Relaxed structures: Sr3VSi2O8

In Sr3VSi2O8, one Si atom in 6 was replaced by P, As or Sn. All runs used one cell of 42 atoms, in which the atoms and the lattice relaxed.

Sr3VSi2O8 (P-3m1), spin-polarized, relaxed in r2SCAN:
{"group": "P-3m1", "cell": {"a": 5.465, "c": 6.978}, "sites": [["O", "2d", "1/3", "2/3", 0.989], ["O", "6i", 0.1738, 0.3476, 0.309], ["Si", "2d", "1/3", "2/3", 0.217], ["Sr", "1a", 0, 0, 0], ["Sr", "2d", "1/3", "2/3", 0.6573], ["V", "1b", 0, 0, 0.5]]}

Sr3VSi2O8 (P-3m1), spin-polarized, relaxed in PBEsol:
{"group": "P-3m1", "cell": {"a": 5.422, "c": 6.953}, "sites": [["O", "2d", "1/3", "2/3", 0.0137], ["O", "6i", 0.172, 0.3439, 0.691], ["Si", "2d", "1/3", "2/3", 0.7839], ["Sr", "1a", 0, 0, 0], ["Sr", "2d", "1/3", "2/3", 0.3443], ["V", "1b", 0, 0, 0.5]]}

Sr3VSi2O8 (P-3m1), spin-polarized, relaxed in r2SCAN+D3(BJ)-ATM:
{"group": "P-3m1", "cell": {"a": 5.446, "c": 6.961}, "sites": [["O", "2d", "1/3", "2/3", 0.0121], ["O", "6i", 0.1736, 0.3471, 0.6914], ["Si", "2d", "1/3", "2/3", 0.7838], ["Sr", "1a", 0, 0, 0], ["Sr", "2d", "1/3", "2/3", 0.3437], ["V", "1b", 0, 0, 0.5]]}

Sr3VSi2O8 (P-3m1), spin-polarized, relaxed in HSE06:
{"group": "P-3m1", "cell": {"a": 5.478, "c": 6.968}, "sites": [["O", "2d", "1/3", "2/3", 0.0104], ["O", "6i", 0.1743, 0.3485, 0.6908], ["Si", "2d", "1/3", "2/3", 0.7824], ["Sr", "1a", 0, 0, 0], ["Sr", "2d", "1/3", "2/3", 0.3412], ["V", "1b", 0, 0, 0.5]]}

P substituting for Si in Sr3VSi2O8 (P-3m1), 1 in 6, spin-polarized, relaxed in r2SCAN:
{"group": "R3", "cell": {"a": 9.502, "c": 21.045}, "sites": [["O", "3a", 0, 0, 0.3305], ["O", "3a", 0, 0, 0.6633], ["O", "3a", 0, 0, 0.9968], ["O", "9b", 0.0001, 0.8408, 0.7697], ["O", "9b", 0.0005, 0.4901, 0.2276], ["O", "9b", 0.0019, 0.8419, 0.103], ["O", "9b", 0.0079, 0.3555, 0.3376], ["O", "9b", 0.1531, 0.1518, 0.4304], ["O", "9b", 0.1607, 0.3355, 0.9022], ["O", "9b", 0.1609, 0.334, 0.2324], ["P", "3a", 0, 0, 0.4023], ["Si", "3a", 0, 0, 0.0725], ["Si", "3a", 0, 0, 0.7392], ["Si", "9b", 0, 0.3314, 0.5956], ["Sr", "3a", 0, 0, 0.2191], ["Sr", "3a", 0, 0, 0.553], ["Sr", "3a", 0, 0, 0.8862], ["Sr", "9b", 0.0005, 0.3362, 0.4477], ["Sr", "9b", 0.0034, 0.6482, 0.3321], ["V", "9b", 0.0016, 0.6671, 0.834]]}

P substituting for Si in Sr3VSi2O8 (P-3m1), 1 in 6, spin-polarized, relaxed in PBEsol:
{"group": "R3", "cell": {"a": 9.422, "c": 20.973}, "sites": [["O", "3a", 0, 0, 0.3299], ["O", "3a", 0, 0, 0.6624], ["O", "3a", 0, 0, 0.9958], ["O", "9b", 0, 0.4915, 0.2272], ["O", "9b", 0.0025, 0.8403, 0.1029], ["O", "9b", 0.0076, 0.357, 0.3385], ["O", "9b", 0.1549, 0.1543, 0.4307], ["O", "9b", 0.1613, 0.1609, 0.7697], ["O", "9b", 0.1628, 0.334, 0.2325], ["O", "9b", 0.1632, 0.3357, 0.9023], ["P", "3a", 0, 0, 0.4023], ["Si", "3a", 0, 0, 0.0721], ["Si", "3a", 0, 0, 0.7389], ["Si", "9b", 0.0001, 0.3317, 0.5958], ["Sr", "3a", 0, 0, 0.2188], ["Sr", "3a", 0, 0, 0.5524], ["Sr", "3a", 0, 0, 0.8856], ["Sr", "9b", 0.0005, 0.336, 0.4482], ["Sr", "9b", 0.0035, 0.6472, 0.332], ["V", "9b", 0.0017, 0.667, 0.834]]}

P substituting for Si in Sr3VSi2O8 (P-3m1), 1 in 6, spin-polarized, relaxed in r2SCAN+D3(BJ)-ATM:
{"group": "R3", "cell": {"a": 9.465, "c": 20.993}, "sites": [["O", "3a", 0, 0, 0.3296], ["O", "3a", 0, 0, 0.663], ["O", "3a", 0, 0, 0.9967], ["O", "9b", 0.0002, 0.4904, 0.8947], ["O", "9b", 0.0022, 0.8417, 0.7695], ["O", "9b", 0.008, 0.3542, 0.0047], ["O", "9b", 0.1532, 0.1524, 0.0969], ["O", "9b", 0.1597, 0.1593, 0.4362], ["O", "9b", 0.1609, 0.3339, 0.8989], ["O", "9b", 0.1612, 0.3355, 0.5689], ["P", "3a", 0, 0, 0.0687], ["Si", "3a", 0, 0, 0.4056], ["Si", "3a", 0, 0, 0.7389], ["Si", "9b", 0.0017, 0.335, 0.9291], ["Sr", "3a", 0, 0, 0.2193], ["Sr", "3a", 0, 0, 0.5525], ["Sr", "3a", 0, 0, 0.8854], ["Sr", "9b", 0.0005, 0.3363, 0.1149], ["Sr", "9b", 0.0033, 0.6493, 0.9988], ["V", "9b", 0.0013, 0.6669, 0.5007]]}

As substituting for Si in Sr3VSi2O8 (P-3m1), 1 in 6, spin-polarized, relaxed in r2SCAN:
{"group": "R3", "cell": {"a": 9.631, "c": 20.871}, "sites": [["As", "3a", 0, 0, 0.0821], ["O", "3a", 0, 0, 0.0013], ["O", "3a", 0, 0, 0.3331], ["O", "3a", 0, 0, 0.6678], ["O", "9b", 0.0085, 0.8484, 0.4399], ["O", "9b", 0.0096, 0.4964, 0.5622], ["O", "9b", 0.0099, 0.3644, 0.0003], ["O", "9b", 0.0111, 0.495, 0.8888], ["O", "9b", 0.0117, 0.4986, 0.2341], ["O", "9b", 0.1419, 0.6877, 0.7612], ["O", "9b", 0.1736, 0.1285, 0.7754], ["Si", "3a", 0, 0, 0.4094], ["Si", "3a", 0, 0, 0.7447], ["Si", "9b", 0.0015, 0.3315, 0.2582], ["Sr", "3a", 0, 0, 0.2242], ["Sr", "3a", 0, 0, 0.5543], ["Sr", "3a", 0, 0, 0.8901], ["Sr", "9b", 0.0018, 0.3459, 0.7777], ["Sr", "9b", 0.0313, 0.6954, 0.3342], ["V", "9b", 0.0101, 0.6724, 0.499]]}

As substituting for Si in Sr3VSi2O8 (P-3m1), 1 in 6, spin-polarized, relaxed in PBEsol:
{"group": "R3", "cell": {"a": 9.576, "c": 20.778}, "sites": [["As", "3a", 0, 0, 0.0818], ["O", "3a", 0, 0, 0.0002], ["O", "3a", 0, 0, 0.3323], ["O", "3a", 0, 0, 0.6678], ["O", "9b", 0.0091, 0.8474, 0.4402], ["O", "9b", 0.0109, 0.4987, 0.5617], ["O", "9b", 0.0116, 0.3673, 0.0007], ["O", "9b", 0.0131, 0.4977, 0.8879], ["O", "9b", 0.014, 0.5013, 0.2345], ["O", "9b", 0.1386, 0.6907, 0.7614], ["O", "9b", 0.1766, 0.1251, 0.7768], ["Si", "3a", 0, 0, 0.4092], ["Si", "3a", 0, 0, 0.7453], ["Si", "9b", 0.0015, 0.331, 0.258], ["Sr", "3a", 0, 0, 0.2235], ["Sr", "3a", 0, 0, 0.5542], ["Sr", "3a", 0, 0, 0.8895], ["Sr", "9b", 0.0031, 0.3496, 0.7777], ["Sr", "9b", 0.033, 0.6972, 0.3343], ["V", "9b", 0.0119, 0.6735, 0.4989]]}

As substituting for Si in Sr3VSi2O8 (P-3m1), 1 in 6, spin-polarized, relaxed in r2SCAN+D3(BJ)-ATM:
{"group": "R3", "cell": {"a": 9.598, "c": 20.819}, "sites": [["As", "3a", 0, 0, 0.4152], ["O", "3a", 0, 0, 0.0006], ["O", "3a", 0, 0, 0.3342], ["O", "3a", 0, 0, 0.666], ["O", "9b", 0.0085, 0.8482, 0.7731], ["O", "9b", 0.0091, 0.4965, 0.8957], ["O", "9b", 0.0102, 0.3639, 0.3341], ["O", "9b", 0.0106, 0.4949, 0.2224], ["O", "9b", 0.0109, 0.4985, 0.5675], ["O", "9b", 0.1419, 0.6869, 0.0945], ["O", "9b", 0.1734, 0.1296, 0.1085], ["Si", "3a", 0, 0, 0.0775], ["Si", "3a", 0, 0, 0.7424], ["Si", "9b", 0.0013, 0.3314, 0.5918], ["Sr", "3a", 0, 0, 0.2231], ["Sr", "3a", 0, 0, 0.5571], ["Sr", "3a", 0, 0, 0.8873], ["Sr", "9b", 0.0019, 0.3453, 0.1114], ["Sr", "9b", 0.0301, 0.695, 0.6674], ["V", "9b", 0.0098, 0.6723, 0.8324]]}

Sn substituting for Si in Sr3VSi2O8 (P-3m1), 1 in 6, spin-polarized, relaxed in r2SCAN:
{"group": "R3", "cell": {"a": 9.562, "c": 21.153}, "sites": [["O", "3a", 0, 0, 0.3105], ["O", "3a", 0, 0, 0.6654], ["O", "3a", 0, 0, 0.9965], ["O", "9b", 0.0033, 0.353, 0.0039], ["O", "9b", 0.0166, 0.8287, 0.4391], ["O", "9b", 0.0182, 0.8523, 0.7715], ["O", "9b", 0.1575, 0.3336, 0.899], ["O", "9b", 0.1601, 0.1564, 0.1024], ["O", "9b", 0.1608, 0.3402, 0.2269], ["O", "9b", 0.1608, 0.3356, 0.5681], ["Si", "3a", 0, 0, 0.0714], ["Si", "3a", 0, 0, 0.7413], ["Si", "9b", 0.0013, 0.3374, 0.9283], ["Sn", "3a", 0, 0, 0.3979], ["Sr", "3a", 0, 0, 0.2083], ["Sr", "3a", 0, 0, 0.5531], ["Sr", "3a", 0, 0, 0.8878], ["Sr", "9b", 0.0019, 0.6844, 0.6663], ["Sr", "9b", 0.003, 0.335, 0.7817], ["V", "9b", 0.0024, 0.6612, 0.5022]]}

Sn substituting for Si in Sr3VSi2O8 (P-3m1), 1 in 6, spin-polarized, relaxed in PBEsol:
{"group": "R3", "cell": {"a": 9.496, "c": 21.072}, "sites": [["O", "3a", 0, 0, 0.31], ["O", "3a", 0, 0, 0.6647], ["O", "3a", 0, 0, 0.9958], ["O", "9b", 0.002, 0.3558, 0.0043], ["O", "9b", 0.0028, 0.8412, 0.1025], ["O", "9b", 0.0242, 0.8541, 0.7717], ["O", "9b", 0.029, 0.8335, 0.4405], ["O", "9b", 0.1598, 0.3352, 0.8988], ["O", "9b", 0.1634, 0.343, 0.2259], ["O", "9b", 0.1645, 0.3375, 0.5684], ["Si", "3a", 0, 0, 0.0712], ["Si", "3a", 0, 0, 0.7414], ["Si", "9b", 0.0006, 0.337, 0.9283], ["Sn", "3a", 0, 0, 0.3983], ["Sr", "3a", 0, 0, 0.208], ["Sr", "3a", 0, 0, 0.5521], ["Sr", "3a", 0, 0, 0.8876], ["Sr", "9b", 0.0055, 0.3374, 0.7818], ["Sr", "9b", 0.0218, 0.6697, 0.3327], ["V", "9b", 0.0024, 0.6614, 0.502]]}

Sn substituting for Si in Sr3VSi2O8 (P-3m1), 1 in 6, spin-polarized, relaxed in r2SCAN+D3(BJ)-ATM:
{"group": "R3", "cell": {"a": 9.526, "c": 21.104}, "sites": [["O", "3a", 0, 0, 0.3099], ["O", "3a", 0, 0, 0.665], ["O", "3a", 0, 0, 0.9961], ["O", "9b", 0.0007, 0.4915, 0.5658], ["O", "9b", 0.0037, 0.3518, 0.0043], ["O", "9b", 0.0138, 0.8273, 0.4392], ["O", "9b", 0.0173, 0.8515, 0.7713], ["O", "9b", 0.1605, 0.3349, 0.568], ["O", "9b", 0.1606, 0.339, 0.2272], ["O", "9b", 0.1609, 0.1561, 0.1022], ["Si", "3a", 0, 0, 0.0711], ["Si", "3a", 0, 0, 0.741], ["Si", "9b", 0.0015, 0.3375, 0.9286], ["Sn", "3a", 0, 0, 0.3974], ["Sr", "3a", 0, 0, 0.2079], ["Sr", "3a", 0, 0, 0.5526], ["Sr", "3a", 0, 0, 0.8873], ["Sr", "9b", 0.002, 0.3346, 0.7821], ["Sr", "9b", 0.0038, 0.6841, 0.6664], ["V", "9b", 0.0022, 0.6609, 0.5022]]}

Sn substituting for Si in Sr3VSi2O8 (P-3m1), 1 in 6, spin-polarized, relaxed in HSE06:
{"group": "R3", "cell": {"a": 9.596, "c": 21.115}, "sites": [["O", "3a", 0, 0, 0.3325], ["O", "3a", 0, 0, 0.6636], ["O", "3a", 0, 0, 0.9778], ["O", "9b", 0.0038, 0.3557, 0.6701], ["O", "9b", 0.022, 0.8551, 0.4383], ["O", "9b", 0.0221, 0.8322, 0.1056], ["O", "9b", 0.1574, 0.3361, 0.5649], ["O", "9b", 0.1583, 0.1569, 0.7694], ["O", "9b", 0.1618, 0.3439, 0.893], ["O", "9b", 0.1622, 0.3379, 0.2355], ["Si", "3a", 0, 0, 0.4086], ["Si", "3a", 0, 0, 0.7384], ["Si", "9b", 0.0009, 0.3372, 0.5946], ["Sn", "3a", 0, 0, 0.0652], ["Sr", "3a", 0, 0, 0.2203], ["Sr", "3a", 0, 0, 0.5556], ["Sr", "3a", 0, 0, 0.8756], ["Sr", "9b", 0.0052, 0.337, 0.4477], ["Sr", "9b", 0.0212, 0.669, 0.9996], ["V", "9b", 0.0031, 0.6619, 0.1688]]}
